Crystal record: Ba2SrPbPt2O6 (Cm)

Ba2SrPbPt2O6 was derived from BaSrPtO3 (C2/m) by replacing 50% of the Sr by Pb in an ordered pattern.

Method
The geometry is from r2SCAN (our DFT code, 500 eV cutoff) under symmetry constraints. Values from the hybrid HSE06 (our DFT code) and PBEsol (our DFT code) follow a separate relaxation.

Computing times, on virtual CPUs of a shared Intel Xeon server
Method | k-points | One run
r2SCAN (our DFT code) | 7×7×4 | 12 min on 2 CPUs
PBEsol (our DFT code) | 7×7×4 | 5.6 min on 1 CPU
SCAN+rVV10 (VASP) | 7×7×4 | not given
r2SCAN+rVV10 (our DFT code) | 7×7×4 | 5.5 min on 2 CPUs
DSH (VASP) | 4×4×2 | not given
HSE06 (our DFT code) | 4×4×2 | 4.9 min on 2 CPUs
One run is the wall time to compute the 12-atom cell from scratch, at fixed geometry with those k-points, plus any analysis of its bands, orbitals and charges, which differs between methods. One run of DSH (VASP) leaves out the run for its permittivity. Semilocal runs correct the energies, forces and stresses of HSE06 (our DFT code) for a coarse k-mesh, and a single run's time leaves them out.

Spin-orbit coupling is left out of the properties listed below, though the crystal holds Pb and Pt. The HSE06 k-mesh is coarse, which can put its gap about 0.05 eV off.

Structure
data_Ba2SrPbPt2O6
_symmetry_space_group_name_H-M 'Cm'
_symmetry_Int_Tables_number 8
_cell_length_a 13.694
_cell_length_b 4.009
_cell_length_c 7.57
_cell_angle_alpha 90
_cell_angle_beta 106.12
_cell_angle_gamma 90
loop_
_atom_site_label
_atom_site_fract_x
_atom_site_fract_y
_atom_site_fract_z
O1 0.0002 0 0.7108
O2 0.0001 0 0.2901
O3 0.3458 0 0.6568
O4 0.6559 0 0.3345
O5 0.342 0 0.1804
O6 0.6585 0 0.8339
Pb1 0.1473 0 0.5689
Sr1 0.8513 0 0.4283
Ba1 0.1447 0 0.0747
Ba2 0.8536 0 0.9205
Pt1 0.5023 0 0.7486
Pt2 0.4983 0 0.2523

Stability
At 0 K, r2SCAN finds no imaginary vibration at the zone centre.

Properties
Property | r2SCAN | HSE06 | PBEsol
Band gap (eV) | 0.67 | 1.85 | 0.34
Formation energy (eV/atom) | −1.877 | −1.726 | −1.745
Volume per atom (Å³) | 16.63 | 16.53 | 16.22
Bulk modulus (GPa) | n/a | n/a | 104
Harmonic-mean hole mass (m_e) | 1.64 | 1.49 | 1.60
Shear modulus (GPa) | n/a | n/a | 45

In r2SCAN the gap is indirect; the valence edge is mainly O p and Pt d; the conduction edge is mainly Pt d. The hybrid DSH in the program VASP disagrees on the band gap, giving 2.73 eV.